Hf3ZrCN3 (Pmmm)

The starting structure is that of HfN (Fm-3m), with 1/4 of the Hf replaced by Zr and 1/4 of the N replaced by C in one ordered arrangement.

How was it computed?
We optimised the atoms and lattice with plane-wave r2SCAN in our DFT code, keeping the symmetry. For comparison we relaxed it with the hybrid HSE06 (our DFT code).

Computing times, on virtual CPUs of a shared AMD EPYC server
Method | k-points | One run
r2SCAN (our DFT code) | 12×9×6 | 1.7 min on 1 CPU
r2SCAN (VASP) | 12×9×6 | not given
r2SCAN+SOC (our DFT code) | 12×9×6 | 1.9 min on 2 CPUs
MS0 (VASP) | 12×9×6 | not given
HSEsol (our DFT code) | 10×7×5 | 52 s on 6 CPUs
HSE06 (our DFT code) | 10×7×5 | 60 s on 6 CPUs
One run is the wall time to compute the 8-atom cell from scratch, at fixed geometry with those k-points, plus any analysis of its bands, orbitals and charges, which differs between methods.

The formation energy's elemental references include diamond-cubic C. HSE06 tends to make a metal's bands too wide and its moments too large, so a GGA is often nearer to measurement.

Where are the atoms?
data_Hf3ZrCN3
_symmetry_space_group_name_H-M 'Pmmm'
_symmetry_Int_Tables_number 47
_cell_length_a 3.232
_cell_length_b 4.566
_cell_length_c 6.471
_cell_angle_alpha 90
_cell_angle_beta 90
_cell_angle_gamma 90
loop_
_atom_site_label
_atom_site_fract_x
_atom_site_fract_y
_atom_site_fract_z
C1 0 0.5 0.5
N1 0 0.5 0
N2 0.5 0 0.2528
Zr1 0 0 0
Hf1 0 0 0.5
Hf2 0.5 0.5 0.2535

What does the calculation predict?
Property | r2SCAN | HSE06
Formation energy (eV/atom) | −1.756 | −1.662
Volume per atom (Å³) | 11.94 | 11.87
Bulk modulus (GPa) | n/a | 273

It has no band gap in r2SCAN, and the states at the Fermi level are mainly Hf d and Zr d. It has none in HSEsol or HSE06 either.

What is known of its stability?
At 0 K, PBEsol in our DFT code finds no imaginary vibration in a supercell of 192 atoms.